Relaxed structures: Tb2O3

Films of Tb2O3 were cut with (0001) or (10-11) faces. Each has the bulk's composition, and bare surfaces. The in-plane lattice was held at the bulk's, and all atoms relaxed.

Tb2O3 (P-3m1), spin-polarized, relaxed in r2SCAN:
{"group": "P-3m1", "cell": {"a": 3.685, "c": 5.884}, "sites": [["O", "1a", 0, 0, 0], ["O", "2d", "1/3", "2/3", 0.646], ["Tb", "2d", "1/3", "2/3", 0.2473]]}

The (10-11) surface of Tb2O3 (P-3m1), 8.3 Å film, spin-polarized, relaxed in PBEsol:
15
Lattice="3.6617 0 0 -1.8309 6.5794 0 0 0 20.8925" pbc="T T F"
Tb 0 6.49 6.746
O 0 4.351 7.331
O 1.831 6.239 7.665
O 1.831 1.675 8.119
Tb 1.831 3.94 8.451
Tb 0 1.008 9.503
O 1.831 5.367 10.13
O 0 3.057 10.446
O 1.831 0.747 10.763
Tb 0 5.106 11.39
Tb 1.831 2.173 12.442
O 1.831 4.439 12.773
O 0 6.454 13.228
O 0 1.763 13.561
Tb 1.831 6.203 14.146
